Relaxed structures: BaO

Biaxial strain was applied to BaO in the (0001) plane. Positive strain is tensile. The atoms and the rest of the lattice relaxed, so that the only stress is the imposed one.

BaO (P63/mmc), relaxed in PBE (VASP):
{"group": "P6_3/mmc", "cell": {"a": 3.812, "c": 6.641}, "sites": [["Ba", "2c", "1/3", "2/3", 0.25], ["O", "2a", 0, 0, 0]]}

BaO (P63/mmc), relaxed in PBE+D3(BJ) (GPAW):
{"group": "P6_3/mmc", "cell": {"a": 3.799, "c": 6.621}, "sites": [["Ba", "2c", "1/3", "2/3", 0.25], ["O", "2a", 0, 0, 0]]}

BaO (P63/mmc), relaxed in PBE+SOC (SIESTA):
{"group": "P6_3/mmc", "cell": {"a": 3.816, "c": 6.638}, "sites": [["Ba", "2c", "1/3", "2/3", 0.25], ["O", "2a", 0, 0, 0]]}

BaO (P63/mmc), -1% biaxial strain in the (0001) plane, relaxed in PBE (VASP):
{"group": "P6_3/mmc", "cell": {"a": 3.774, "c": 6.666}, "sites": [["Ba", "2c", "1/3", "2/3", 0.25], ["O", "2a", 0, 0, 0]]}

BaO (P63/mmc), -1% biaxial strain in the (0001) plane, relaxed in PBE+D3(BJ) (GPAW):
{"group": "P6_3/mmc", "cell": {"a": 3.761, "c": 6.648}, "sites": [["Ba", "2c", "1/3", "2/3", 0.25], ["O", "2a", 0, 0, 0]]}

BaO (P63/mmc), -1% biaxial strain in the (0001) plane, relaxed in r2SCAN (our DFT code):
{"group": "P6_3/mmc", "cell": {"a": 3.749, "c": 6.645}, "sites": [["Ba", "2c", "1/3", "2/3", 0.25], ["O", "2a", 0, 0, 0]]}

BaO (P63/mmc), -1% biaxial strain in the (0001) plane, relaxed in PBE+SOC (SIESTA):
{"group": "P6_3/mmc", "cell": {"a": 3.777, "c": 6.664}, "sites": [["Ba", "2c", "1/3", "2/3", 0.25], ["O", "2a", 0, 0, 0]]}

BaO (P63/mmc), -0.5% biaxial strain in the (0001) plane, relaxed in PBE (VASP):
{"group": "P6_3/mmc", "cell": {"a": 3.793, "c": 6.653}, "sites": [["Ba", "2c", "1/3", "2/3", 0.25], ["O", "2a", 0, 0, 0]]}

BaO (P63/mmc), -0.5% biaxial strain in the (0001) plane, relaxed in PBE+D3(BJ) (GPAW):
{"group": "P6_3/mmc", "cell": {"a": 3.78, "c": 6.634}, "sites": [["Ba", "2c", "1/3", "2/3", 0.25], ["O", "2a", 0, 0, 0]]}

BaO (P63/mmc), -0.5% biaxial strain in the (0001) plane, relaxed in r2SCAN (our DFT code):
{"group": "P6_3/mmc", "cell": {"a": 3.768, "c": 6.631}, "sites": [["Ba", "2c", "1/3", "2/3", 0.25], ["O", "2a", 0, 0, 0]]}

BaO (P63/mmc), -0.5% biaxial strain in the (0001) plane, relaxed in PBE+SOC (SIESTA):
{"group": "P6_3/mmc", "cell": {"a": 3.796, "c": 6.651}, "sites": [["Ba", "2c", "1/3", "2/3", 0.25], ["O", "2a", 0, 0, 0]]}

BaO (P63/mmc), +0.5% biaxial strain in the (0001) plane, relaxed in PBE (VASP):
{"group": "P6_3/mmc", "cell": {"a": 3.831, "c": 6.629}, "sites": [["Ba", "2c", "1/3", "2/3", 0.25], ["O", "2a", 0, 0, 0]]}

BaO (P63/mmc), +0.5% biaxial strain in the (0001) plane, relaxed in PBE+D3(BJ) (GPAW):
{"group": "P6_3/mmc", "cell": {"a": 3.818, "c": 6.608}, "sites": [["Ba", "2c", "1/3", "2/3", 0.25], ["O", "2a", 0, 0, 0]]}

BaO (P63/mmc), +0.5% biaxial strain in the (0001) plane, relaxed in r2SCAN (our DFT code):
{"group": "P6_3/mmc", "cell": {"a": 3.806, "c": 6.603}, "sites": [["Ba", "2c", "1/3", "2/3", 0.25], ["O", "2a", 0, 0, 0]]}

BaO (P63/mmc), +0.5% biaxial strain in the (0001) plane, relaxed in PBE+SOC (SIESTA):
{"group": "P6_3/mmc", "cell": {"a": 3.835, "c": 6.626}, "sites": [["Ba", "2c", "1/3", "2/3", 0.25], ["O", "2a", 0, 0, 0]]}

BaO (P63/mmc), +1% biaxial strain in the (0001) plane, relaxed in PBE (VASP):
{"group": "P6_3/mmc", "cell": {"a": 3.85, "c": 6.617}, "sites": [["Ba", "2c", "1/3", "2/3", 0.25], ["O", "2a", 0, 0, 0]]}

BaO (P63/mmc), +1% biaxial strain in the (0001) plane, relaxed in PBE+D3(BJ) (GPAW):
{"group": "P6_3/mmc", "cell": {"a": 3.837, "c": 6.596}, "sites": [["Ba", "2c", "1/3", "2/3", 0.25], ["O", "2a", 0, 0, 0]]}

BaO (P63/mmc), +1% biaxial strain in the (0001) plane, relaxed in r2SCAN (our DFT code):
{"group": "P6_3/mmc", "cell": {"a": 3.825, "c": 6.59}, "sites": [["Ba", "2c", "1/3", "2/3", 0.25], ["O", "2a", 0, 0, 0]]}

BaO (P63/mmc), +1% biaxial strain in the (0001) plane, relaxed in PBE+SOC (SIESTA):
{"group": "P6_3/mmc", "cell": {"a": 3.854, "c": 6.614}, "sites": [["Ba", "2c", "1/3", "2/3", 0.25], ["O", "2a", 0, 0, 0]]}

BaO (P63/mmc), +1% biaxial strain in the (0001) plane, other dimensions held, relaxed in PBE (VASP):
{"group": "P6_3/mmc", "cell": {"a": 3.85, "c": 6.641}, "sites": [["Ba", "2c", "1/3", "2/3", 0.25], ["O", "2a", 0, 0, 0]]}

BaO (P63/mmc), +1% biaxial strain in the (0001) plane, other dimensions held, relaxed in PBE+D3(BJ) (GPAW):
{"group": "P6_3/mmc", "cell": {"a": 3.837, "c": 6.621}, "sites": [["Ba", "2c", "1/3", "2/3", 0.25], ["O", "2a", 0, 0, 0]]}

BaO (P63/mmc), +1% biaxial strain in the (0001) plane, other dimensions held, relaxed in r2SCAN (our DFT code):
{"group": "P6_3/mmc", "cell": {"a": 3.825, "c": 6.617}, "sites": [["Ba", "2c", "1/3", "2/3", 0.25], ["O", "2a", 0, 0, 0]]}

BaO (P63/mmc), +1% biaxial strain in the (0001) plane, other dimensions held, relaxed in PBE+SOC (SIESTA):
{"group": "P6_3/mmc", "cell": {"a": 3.854, "c": 6.638}, "sites": [["Ba", "2c", "1/3", "2/3", 0.25], ["O", "2a", 0, 0, 0]]}
